Relaxed structures: ZrTa5C6

The amount of B in ZrTa5C6 was varied, by putting it in place of one C atom (site 3 of 3) in cells of 48 and 12 atoms. In each cell the atoms and the lattice relaxed.

ZrTa5C6 (P-3m1), relaxed in LDA (Quantum ESPRESSO):
{"group": "P-3m1", "cell": {"a": 3.145, "c": 15.418}, "sites": [["C", "2c", 0, 0, 0.2538], ["C", "2d", "1/3", "2/3", 0.0906], ["C", "2d", "1/3", "2/3", 0.5822], ["Ta", "1b", 0, 0, 0.5], ["Ta", "2d", "1/3", "2/3", 0.3357], ["Ta", "2d", "1/3", "2/3", 0.8289], ["Zr", "1a", 0, 0, 0]]}

ZrTa5C6 (P-3m1), relaxed in LAK (VASP):
{"group": "P-3m1", "cell": {"a": 3.205, "c": 15.693}, "sites": [["C", "2c", 0, 0, 0.254], ["C", "2d", "1/3", "2/3", 0.0911], ["C", "2d", "1/3", "2/3", 0.5821], ["Ta", "1b", 0, 0, 0.5], ["Ta", "2d", "1/3", "2/3", 0.3357], ["Ta", "2d", "1/3", "2/3", 0.8288], ["Zr", "1a", 0, 0, 0]]}

B substituting for C (site 3 of 3) in ZrTa5C6 (P-3m1), 4.17% B, relaxed in PBEsol (VASP):
{"group": "P3m1", "cell": {"a": 6.34, "c": 15.529}, "sites": [["B", "1a", 0, 0, 0.5822], ["C", "1a", 0, 0, 0.0906], ["C", "1b", "1/3", "2/3", 0.2532], ["C", "1b", "1/3", "2/3", 0.7473], ["C", "1c", "2/3", "1/3", 0.4167], ["C", "1c", "2/3", "1/3", 0.91], ["C", "3d", 0, 0.5, 0.5822], ["C", "3d", 0.1666, 0.3333, 0.9097], ["C", "3d", 0.1669, 0.3338, 0.4175], ["C", "3d", 0.3333, 0.1667, 0.2536], ["C", "3d", 0.3339, 0.1669, 0.7467], ["C", "3d", 0.5, 0, 0.0905], ["Ta", "1a", 0, 0, 0.3353], ["Ta", "1a", 0, 0, 0.8294], ["Ta", "1b", "1/3", "2/3", 0.4998], ["Ta", "1c", "2/3", "1/3", 0.1708], ["Ta", "1c", "2/3", "1/3", 0.6646], ["Ta", "3d", 0.0012, 0.5006, 0.3351], ["Ta", "3d", 0.1666, 0.3333, 0.1708], ["Ta", "3d", 0.1677, 0.3353, 0.6651], ["Ta", "3d", 0.3354, 0.1677, 0.4993], ["Ta", "3d", 0.5005, 0.0009, 0.8295], ["Zr", "1b", "1/3", "2/3", 0.0001], ["Zr", "3d", 0.3332, 0.1666, 0.0002]]}

B substituting for C (site 3 of 3) in ZrTa5C6 (P-3m1), 16.7% B, relaxed in PBEsol (VASP):
12
Lattice="1.5901 -2.7542 0 1.5901 2.7542 0 0 0 15.5891" pbc="T T T"
Zr 0 0 0.013
C 1.59 0.918 1.409
Ta 1.59 -0.918 2.658
C 0 0 3.935
Ta 1.59 0.918 5.194
C 1.59 -0.918 6.478
Ta 0 0 7.752
B 1.59 0.918 9.075
Ta 1.59 -0.918 10.403
C 0 0 11.673
Ta 1.59 0.918 12.952
C 1.59 -0.918 14.198

B substituting for C (site 3 of 3) in ZrTa5C6 (P-3m1), 16.7% B, relaxed in LDA (Quantum ESPRESSO):
12
Lattice="1.5797 -2.7361 0 1.5797 2.7361 0 0 0 15.4914" pbc="T T T"
Zr 0 0 0.013
C 1.58 0.912 1.402
Ta 1.58 -0.912 2.642
C 0 0 3.911
Ta 1.58 0.912 5.163
C 1.58 -0.912 6.438
Ta 0 0 7.703
B 1.58 0.912 9.018
Ta 1.58 -0.912 10.337
C 0 0 11.599
Ta 1.58 0.912 12.87
C 1.58 -0.912 14.107

B substituting for C (site 3 of 3) in ZrTa5C6 (P-3m1), 16.7% B, relaxed in LAK (VASP):
12
Lattice="1.6087 -2.7864 0 1.6087 2.7864 0 0 0 15.7918" pbc="T T T"
Zr 0 0 0.012
C 1.609 0.929 1.437
Ta 1.609 -0.929 2.691
C 0 0 3.991
Ta 1.609 0.929 5.263
C 1.609 -0.929 6.557
Ta 0 0 7.868
B 1.609 0.929 9.192
Ta 1.609 -0.929 10.523
C 0 0 11.827
Ta 1.609 0.929 13.121
C 1.609 -0.929 14.374
